Computed properties of Zn4Se5O3 (P-43m)

This crystal was derived from ZnO2 (Pa-3) by relaxing it anew from the fluorite structure, then replacing 62.5% of the O by Se in an ordered pattern.

Method
VASP relaxed the cell in r2SCAN, with PBE PAW potentials (O, Zn, Se), a 520 eV cutoff, Gaussian smearing of 0.1 eV. A copy was also relaxed with PBEsol (Quantum ESPRESSO) and the machine-learned potential MACE-MPA-0.

Computing times, on virtual CPUs of a shared Intel Xeon server
Method | k-points | One run
r2SCAN (VASP) | 6×6×6 | not given
r2SCAN (GPAW) | 6×6×6 | 11 min on 8 CPUs
PBEsol (Quantum ESPRESSO) | 6×6×6 | not given
revTPSS (VASP) | 6×6×6 | not given
mBEEF (VASP) | 6×6×6 | not given
MACE-MPA-0 | n/a | under 1 s on 1 CPU
One run is the wall time to compute the 12-atom cell from scratch, at fixed geometry with those k-points, plus any analysis of its bands, orbitals and charges, which differs between methods.

A machine-learned potential finds that this structure, once disturbed, distorts and gains at least 662 meV per atom. The density of states is a broadened average over interpolated bands, and can be 20% or more from the value at the Fermi level itself.

Structure
The crystal is cubic (P-43m). Its primitive cell in POSCAR format:
Zn4Se5O3
1.0
0 0 5.8771
0 -5.8771 0
5.8771 0 0
Zn Se O
4 5 3
Direct
0.0215 0.9785 0.0215
0.0215 0.5215 0.4785
0.4785 0.9785 0.4785
0.4785 0.5215 0.0215
0.25 0.75 0.25
0.25 0.25 0.75
0.75 0.75 0.75
0.75 0.25 0.25
0.75 0.25 0.75
0.75 0.75 0.25
0.25 0.25 0.25
0.25 0.75 0.75

Properties
Formation energy (eV/atom): r2SCAN gives 0.113, PBEsol gives 0.101, MACE-MPA-0 gives 0.008
Volume per atom (Å³): r2SCAN gives 16.92, PBEsol gives 16.49, MACE-MPA-0 gives 17.31
Density of states within 0.4 eV of E_F (states/eV per atom): r2SCAN gives 0.95, PBEsol gives 0.95

It has no band gap in r2SCAN, and the states at the Fermi level are mainly O p and Se p. The hybrid HSEsol in the program VASP has no result, as it failed a test of convergence. The hybrid HSE06 in the program VASP has no result, as it failed a test of convergence.

Stability
At 0 K, MACE-MPA-0 finds it unstable, with imaginary vibration at the zone centre (down to 188i cm⁻¹). In r2SCAN it is unstable against its elements.